Relaxed structures: YNbSe4

Biaxial strain was applied to YNbSe4 in the (100) plane. Positive strain is tensile. The atoms and the rest of the lattice relaxed, so that the only stress is the imposed one.

YNbSe4 (C2/c), +0.75% biaxial strain in the (100) plane, relaxed in r2SCAN (VASP):
{"group": "C2/c", "cell": {"a": 8.153, "b": 14.257, "c": 6.487, "beta": 126.91}, "sites": [["Nb", "4e", 0, 0.415, 0.25], ["Se", "8f", 0.1252, 0.2915, 0.1149], ["Se", "8f", 0.2438, 0.0341, 0.2621], ["Y", "4e", 0, 0.1284, 0.75]]}

YNbSe4 (C2/c), +0.75% biaxial strain in the (100) plane, relaxed in PBEsol (VASP):
{"group": "C2/c", "cell": {"a": 7.922, "b": 14.089, "c": 6.395, "beta": 126.03}, "sites": [["Nb", "4e", 0, 0.4173, 0.25], ["Se", "8f", 0.1138, 0.2908, 0.0971], ["Se", "8f", 0.2407, 0.0347, 0.2595], ["Y", "4e", 0, 0.1295, 0.75]]}

YNbSe4 (C2/c), +1.5% biaxial strain in the (100) plane, relaxed in r2SCAN (VASP):
{"group": "C2/c", "cell": {"a": 8.148, "b": 14.363, "c": 6.536, "beta": 127.32}, "sites": [["Nb", "4e", 0, 0.4147, 0.25], ["Se", "8f", 0.1255, 0.2921, 0.116], ["Se", "8f", 0.2437, 0.0339, 0.2624], ["Y", "4e", 0, 0.1278, 0.75]]}

YNbSe4 (C2/c), +1.5% biaxial strain in the (100) plane, relaxed in PBEsol (VASP):
{"group": "C2/c", "cell": {"a": 7.92, "b": 14.194, "c": 6.442, "beta": 126.52}, "sites": [["Nb", "4e", 0, 0.4169, 0.25], ["Se", "8f", 0.1133, 0.2912, 0.0975], ["Se", "8f", 0.2407, 0.0341, 0.2595], ["Y", "4e", 0, 0.1295, 0.75]]}

YNbSe4 (C2/c), +2.25% biaxial strain in the (100) plane, relaxed in r2SCAN (VASP):
{"group": "C2/c", "cell": {"a": 8.144, "b": 14.469, "c": 6.584, "beta": 127.72}, "sites": [["Nb", "4e", 0, 0.4145, 0.25], ["Se", "8f", 0.1261, 0.2928, 0.1176], ["Se", "8f", 0.2436, 0.0338, 0.2627], ["Y", "4e", 0, 0.1269, 0.75]]}

YNbSe4 (C2/c), +2.25% biaxial strain in the (100) plane, relaxed in PBEsol (VASP):
{"group": "C2/c", "cell": {"a": 7.921, "b": 14.299, "c": 6.49, "beta": 127.01}, "sites": [["Nb", "4e", 0, 0.4164, 0.25], ["Se", "8f", 0.1131, 0.2916, 0.0982], ["Se", "8f", 0.2408, 0.0336, 0.2596], ["Y", "4e", 0, 0.1293, 0.75]]}

YNbSe4 (C2/c), +2.25% biaxial strain in the (100) plane, other dimensions held, relaxed in r2SCAN (VASP):
{"group": "C2/c", "cell": {"a": 8.221, "b": 14.469, "c": 6.584, "beta": 127.09}, "sites": [["Nb", "4e", 0, 0.4148, 0.25], ["Se", "8f", 0.1276, 0.2935, 0.1184], ["Se", "8f", 0.2452, 0.0339, 0.264], ["Y", "4e", 0, 0.1268, 0.75]]}

YNbSe4 (C2/c), +2.25% biaxial strain in the (100) plane, other dimensions held, relaxed in PBEsol (VASP):
{"group": "C2/c", "cell": {"a": 7.985, "b": 14.299, "c": 6.49, "beta": 126.13}, "sites": [["Nb", "4e", 0, 0.4173, 0.25], ["Se", "8f", 0.114, 0.2926, 0.0976], ["Se", "8f", 0.2425, 0.0336, 0.261], ["Y", "4e", 0, 0.1296, 0.75]]}
